Relaxed structures: Ti2SnO6

Films of Ti2SnO6 were cut with (10-10), (11-20) or (10-11) faces. Each has the bulk's composition, and bare surfaces. Indices refer to the conventional cell of the ordered crystal (P-31m). The in-plane lattice was held at the bulk's, and all atoms relaxed.

Ti2SnO6 (P-31m), relaxed in r2SCAN+D3(BJ)-ATM:
{"group": "P-31m", "cell": {"a": 5.005, "c": 4.437}, "sites": [["O", "6k", 0, 0.3436, 0.236], ["Sn", "1b", 0, 0, 0.5], ["Ti", "2c", "1/3", "2/3", 0]]}

The (10-10) surface of Ti2SnO6 (P-31m), 13.0 Å film, relaxed in HSE06:
27
Lattice="4.9965 0 0 0 4.4402 0 0 0 24.6615" pbc="T T F"
O 1.414 1.151 6.453
O 3.582 3.289 6.453
Ti 0 0 6.744
Sn 2.498 2.22 7.818
O 4.176 1.005 8.015
O 0.821 3.435 8.015
Ti 0 0 9.531
O 1.634 1.041 9.482
O 3.362 3.399 9.482
O 4.137 1.052 10.848
O 0.859 3.389 10.848
Ti 2.498 0 10.861
O 1.704 1.034 12.331
Sn 0 2.22 12.331
O 3.292 3.407 12.331
Ti 2.498 0 13.801
O 4.137 1.052 13.814
O 0.859 3.389 13.814
Ti 0 0 15.131
O 1.634 1.041 15.18
O 3.362 3.399 15.18
O 4.176 1.005 16.647
O 0.821 3.435 16.647
Sn 2.498 2.22 16.844
Ti 0 0 17.918
O 1.414 1.151 18.208
O 3.582 3.289 18.208

The (10-10) surface of Ti2SnO6 (P-31m), 13.0 Å film, relaxed in PBEsol:
27
Lattice="5.0067 0 0 0 4.4463 0 0 0 24.6615" pbc="T T F"
O 1.428 1.146 6.439
O 3.579 3.301 6.439
Ti 0 0 6.736
Sn 2.503 2.223 7.812
O 4.199 1.016 8.012
O 0.808 3.43 8.012
Ti 0 0 9.525
O 1.639 1.048 9.476
O 3.368 3.398 9.476
O 4.141 1.06 10.841
O 0.866 3.386 10.841
Ti 2.503 0 10.858
O 1.712 1.037 12.331
Sn 0 2.223 12.331
O 3.295 3.409 12.331
Ti 2.503 0 13.804
O 4.141 1.06 13.821
O 0.866 3.386 13.821
Ti 0 0 15.137
O 1.639 1.048 15.185
O 3.368 3.398 15.185
O 4.199 1.016 16.649
O 0.808 3.43 16.649
Sn 2.503 2.223 16.85
Ti 0 0 17.925
O 1.428 1.146 18.223
O 3.579 3.301 18.223

The (10-10) surface of Ti2SnO6 (P-31m), 13.0 Å film, relaxed in r2SCAN:
27
Lattice="5.0124 0 0 0 4.4487 0 0 0 24.6615" pbc="T T F"
O 1.428 1.153 6.441
O 3.585 3.296 6.441
Ti 0 0 6.725
Sn 2.506 2.224 7.814
O 4.194 1.014 8.005
O 0.819 3.435 8.005
Ti 0 0 9.519
O 1.643 1.05 9.471
O 3.37 3.398 9.471
O 4.15 1.059 10.844
O 0.862 3.39 10.844
Ti 2.506 0 10.857
O 1.709 1.04 12.331
Sn 0 2.224 12.331
O 3.304 3.409 12.331
Ti 2.506 0 13.804
O 4.15 1.059 13.817
O 0.862 3.39 13.817
Ti 0 0 15.142
O 1.643 1.05 15.191
O 3.37 3.398 15.191
O 4.194 1.014 16.656
O 0.819 3.435 16.656
Sn 2.506 2.224 16.848
Ti 0 0 17.937
O 1.428 1.153 18.221
O 3.585 3.296 18.221

The (10-10) surface of Ti2SnO6 (P-31m), 13.0 Å film, relaxed in r2SCAN+D3(BJ)-ATM:
27
Lattice="5.0051 0 0 0 4.4369 0 0 0 24.6615" pbc="T T F"
O 1.427 1.15 6.445
O 3.578 3.287 6.445
Ti 0 0 6.729
Sn 2.503 2.218 7.821
O 4.189 1.013 8.011
O 0.816 3.424 8.011
Ti 0 0 9.522
O 1.641 1.05 9.474
O 3.364 3.387 9.474
O 4.143 1.058 10.846
O 0.862 3.379 10.846
Ti 2.503 0 10.859
O 1.707 1.038 12.331
Sn 0 2.218 12.331
O 3.298 3.398 12.331
Ti 2.503 0 13.802
O 4.143 1.058 13.816
O 0.862 3.379 13.816
Ti 0 0 15.139
O 1.641 1.05 15.188
O 3.364 3.387 15.188
O 4.189 1.013 16.65
O 0.816 3.424 16.65
Sn 2.503 2.218 16.841
Ti 0 0 17.932
O 1.427 1.15 18.217
O 3.578 3.287 18.217

The (11-20) surface of Ti2SnO6 (P-31m), 10.0 Å film, relaxed in HSE06:
36
Lattice="4.4402 0 0 0 8.6542 0 0 0 22.2362" pbc="T T F"
O 0.73 0 6.412
O 1.204 2.819 6.584
O 1.204 5.835 6.584
Ti 0.245 1.479 7.352
Ti 0.245 7.175 7.352
Sn 2.082 4.327 7.546
O 3.389 0 8.103
O 3.454 2.882 8.178
O 3.454 5.772 8.178
O 1.067 1.486 9
O 1.067 7.169 9
O 1.032 4.327 9.24
Sn 2.313 0 9.801
Ti 4.331 2.887 9.871
Ti 4.331 5.768 9.871
O 3.41 1.495 10.729
O 3.35 4.327 10.677
O 3.41 7.159 10.729
O 1.03 2.832 11.507
O 1.03 5.822 11.507
O 1.091 0 11.559
Ti 0.109 1.441 12.365
Sn 2.127 4.327 12.435
Ti 0.109 7.214 12.365
O 3.408 0 12.997
O 3.373 2.841 13.236
O 3.373 5.813 13.236
O 0.986 1.445 14.058
O 1.051 4.327 14.133
O 0.986 7.209 14.058
Sn 2.358 0 14.69
Ti 4.195 2.848 14.884
Ti 4.195 5.806 14.884
O 3.236 1.508 15.652
O 3.236 7.146 15.652
O 3.71 4.327 15.824

The (11-20) surface of Ti2SnO6 (P-31m), 10.0 Å film, relaxed in PBEsol:
36
Lattice="4.4463 0 0 0 8.6719 0 0 0 22.2362" pbc="T T F"
O 0.723 0 6.396
O 1.208 2.817 6.567
O 1.208 5.855 6.567
Ti 0.238 1.479 7.351
Ti 0.238 7.193 7.351
Sn 2.086 4.336 7.531
O 3.394 0 8.093
O 3.457 2.879 8.171
O 3.457 5.793 8.171
O 1.072 1.493 8.998
O 1.072 7.179 8.998
O 1.045 4.336 9.243
Sn 2.317 0 9.804
Ti 4.344 2.895 9.869
Ti 4.344 5.777 9.869
O 3.408 1.503 10.736
O 3.35 4.336 10.671
O 3.408 7.169 10.736
O 1.038 2.833 11.5
O 1.038 5.839 11.5
O 1.096 0 11.565
Ti 0.102 1.441 12.367
Sn 2.129 4.336 12.432
Ti 0.102 7.231 12.367
O 3.402 0 12.993
O 3.374 2.843 13.238
O 3.374 5.829 13.238
O 0.99 1.457 14.065
O 1.052 4.336 14.143
O 0.99 7.215 14.065
Sn 2.36 0 14.705
Ti 4.209 2.857 14.885
Ti 4.209 5.815 14.885
O 3.238 1.519 15.669
O 3.238 7.153 15.669
O 3.723 4.336 15.84

The (11-20) surface of Ti2SnO6 (P-31m), 10.0 Å film, relaxed in r2SCAN:
36
Lattice="4.4487 0 0 0 8.6817 0 0 0 22.2362" pbc="T T F"
O 0.735 0 6.393
O 1.207 2.829 6.568
O 1.207 5.853 6.568
Ti 0.24 1.482 7.341
Ti 0.24 7.199 7.341
Sn 2.092 4.341 7.531
O 3.393 0 8.094
O 3.455 2.89 8.17
O 3.455 5.792 8.17
O 1.073 1.49 8.995
O 1.073 7.192 8.995
O 1.041 4.341 9.232
Sn 2.314 0 9.8
Ti 4.345 2.897 9.868
Ti 4.345 5.785 9.868
O 3.41 1.499 10.728
O 3.353 4.341 10.679
O 3.41 7.183 10.728
O 1.039 2.842 11.508
O 1.039 5.84 11.508
O 1.096 0 11.557
Ti 0.104 1.444 12.368
Sn 2.135 4.341 12.436
Ti 0.104 7.237 12.368
O 3.408 0 13.004
O 3.376 2.851 13.241
O 3.376 5.831 13.241
O 0.994 1.451 14.066
O 1.056 4.341 14.142
O 0.994 7.23 14.066
Sn 2.357 0 14.706
Ti 4.209 2.858 14.895
Ti 4.209 5.823 14.895
O 3.241 1.512 15.669
O 3.241 7.17 15.669
O 3.714 4.341 15.843

The (11-20) surface of Ti2SnO6 (P-31m), 10.0 Å film, relaxed in r2SCAN+D3(BJ)-ATM:
36
Lattice="4.4369 0 0 0 8.6691 0 0 0 22.2362" pbc="T T F"
O 0.737 0 6.395
O 1.204 2.825 6.568
O 1.204 5.844 6.568
Ti 0.238 1.48 7.344
Ti 0.238 7.19 7.344
Sn 2.087 4.335 7.532
O 3.383 0 8.096
O 3.444 2.885 8.173
O 3.444 5.784 8.173
O 1.071 1.489 8.998
O 1.071 7.181 8.998
O 1.041 4.335 9.235
Sn 2.307 0 9.803
Ti 4.334 2.892 9.87
Ti 4.334 5.777 9.87
O 3.399 1.497 10.73
O 3.343 4.335 10.68
O 3.399 7.172 10.73
O 1.038 2.837 11.506
O 1.038 5.832 11.506
O 1.094 0 11.556
Ti 0.103 1.442 12.367
Sn 2.13 4.335 12.433
Ti 0.103 7.227 12.367
O 3.396 0 13.002
O 3.366 2.846 13.239
O 3.366 5.823 13.239
O 0.993 1.45 14.063
O 1.054 4.335 14.14
O 0.993 7.219 14.063
Sn 2.35 0 14.704
Ti 4.199 2.855 14.892
Ti 4.199 5.814 14.892
O 3.233 1.51 15.668
O 3.233 7.159 15.668
O 3.7 4.335 15.841

The (10-11) surface of Ti2SnO6 (P-31m), 12.4 Å film, relaxed in HSE06:
36
Lattice="6.6844 0.0008 0 -1.868 4.6342 0 0 0 24.7396" pbc="T T F"
O 3.365 3.006 6.533
O -0.672 3.493 6.85
O 3.405 0.511 7.337
Ti 4.87 2.208 7.3
O 6.034 0.73 7.682
Sn 1.416 0.553 7.868
Ti 2.764 3.903 7.924
O 1.529 2.486 8.499
O 4.27 2.714 8.926
O -0.285 4.321 9.663
O 2.379 4.541 9.925
Ti 1.184 3.188 10.349
O -0.183 1.668 10.553
Sn 4.45 1.786 10.79
O 2.375 1.876 11.042
Ti 1.047 0.448 11.332
O 4.557 3.69 11.641
O 0.557 3.823 12.042
O 4.549 0.928 12.698
O 0.548 1.061 13.098
Ti 4.059 4.304 13.407
O 2.73 2.876 13.698
Sn 0.656 2.965 13.949
O 5.289 3.084 14.187
Ti 3.921 1.564 14.391
O 2.727 0.21 14.815
O 5.39 0.43 15.076
O 0.836 2.038 15.814
O 3.576 2.265 16.24
Ti 2.342 0.849 16.816
Sn 3.689 4.199 16.871
O -0.928 4.022 17.058
Ti 0.236 2.544 17.439
O 1.7 4.24 17.403
O 5.778 1.258 17.889
O 1.741 1.746 18.206

The (10-11) surface of Ti2SnO6 (P-31m), 12.4 Å film, relaxed in PBEsol:
36
Lattice="6.6961 0 0 -1.8718 4.6437 0 0 0 24.7396" pbc="T T F"
O 3.372 3.009 6.521
O -0.665 3.497 6.833
O 3.419 0.521 7.324
Ti 4.872 2.211 7.295
O 6.041 0.728 7.688
Sn 1.421 0.555 7.86
Ti 2.776 3.919 7.927
O 1.529 2.5 8.492
O 4.277 2.736 8.922
O -0.29 4.319 9.66
O 2.391 4.549 9.919
Ti 1.182 3.192 10.342
O -0.179 1.672 10.542
Sn 4.46 1.791 10.787
O 2.38 1.877 11.045
Ti 1.054 0.451 11.334
O 4.56 3.7 11.636
O 0.562 3.835 12.041
O 4.552 0.926 12.699
O 0.554 1.06 13.103
Ti 4.06 4.31 13.405
O 2.734 2.883 13.695
Sn 0.654 2.969 13.953
O 5.293 3.088 14.197
Ti 3.931 1.568 14.398
O 2.723 0.212 14.821
O 5.404 0.441 15.08
O 0.837 2.024 15.818
O 3.584 2.26 16.247
Ti 2.337 0.842 16.813
Sn 3.692 4.205 16.88
O -0.928 4.032 17.052
Ti 0.242 2.55 17.445
O 1.695 4.239 17.415
O 5.779 1.263 17.906
O 1.742 1.751 18.218

The (10-11) surface of Ti2SnO6 (P-31m), 12.4 Å film, relaxed in r2SCAN:
36
Lattice="6.7019 -0.0007 0 -1.8739 4.6489 0 0 0 24.7396" pbc="T T F"
O 3.377 3.014 6.514
O -0.661 3.504 6.837
O 3.419 0.518 7.326
Ti 4.885 2.213 7.288
O 6.057 0.729 7.68
Sn 1.424 0.558 7.853
Ti 2.776 3.917 7.919
O 1.535 2.496 8.489
O 4.285 2.727 8.921
O -0.286 4.334 9.652
O 2.392 4.558 9.921
Ti 1.189 3.199 10.347
O -0.186 1.675 10.545
Sn 4.462 1.793 10.786
O 2.386 1.881 11.042
Ti 1.048 0.449 11.326
O 4.566 3.698 11.636
O 0.56 3.836 12.045
O 4.558 0.929 12.694
O 0.552 1.067 13.104
Ti 4.07 4.316 13.413
O 2.732 2.884 13.698
Sn 0.656 2.972 13.954
O 5.304 3.09 14.195
Ti 3.929 1.566 14.393
O 2.725 0.207 14.819
O 5.403 0.431 15.088
O 0.833 2.038 15.818
O 3.583 2.269 16.25
Ti 2.342 0.848 16.821
Sn 3.694 4.207 16.886
O -0.939 4.036 17.06
O 1.699 4.247 17.414
Ti 0.233 2.552 17.451
O 5.779 1.261 17.903
O 1.74 1.751 18.226

The (10-11) surface of Ti2SnO6 (P-31m), 12.4 Å film, relaxed in r2SCAN+D3(BJ)-ATM:
36
Lattice="6.6886 -0.0021 0 -1.8712 4.6422 0 0 0 24.7396" pbc="T T F"
O 3.373 3.011 6.521
O -0.652 3.499 6.841
O 3.418 0.521 7.334
Ti 4.879 2.209 7.295
O 6.051 0.728 7.691
Sn 1.427 0.558 7.86
Ti 2.775 3.912 7.929
O 1.534 2.493 8.497
O 4.28 2.726 8.927
O -0.284 4.327 9.656
O 2.392 4.552 9.926
Ti 1.188 3.193 10.351
O -0.183 1.674 10.547
Sn 4.455 1.79 10.788
O 2.384 1.878 11.046
Ti 1.049 0.448 11.33
O 4.556 3.692 11.636
O 0.559 3.831 12.048
O 4.547 0.926 12.692
O 0.551 1.065 13.104
Ti 4.057 4.309 13.409
O 2.722 2.879 13.693
Sn 0.651 2.967 13.952
O 5.29 3.083 14.193
Ti 3.919 1.563 14.389
O 2.715 0.205 14.814
O 5.39 0.429 15.083
O 0.827 2.03 15.813
O 3.572 2.264 16.243
Ti 2.331 0.845 16.81
Sn 3.68 4.199 16.88
O -0.944 4.028 17.049
Ti 0.227 2.548 17.445
O 1.688 4.236 17.405
O 5.759 1.257 17.898
O 1.734 1.746 18.218
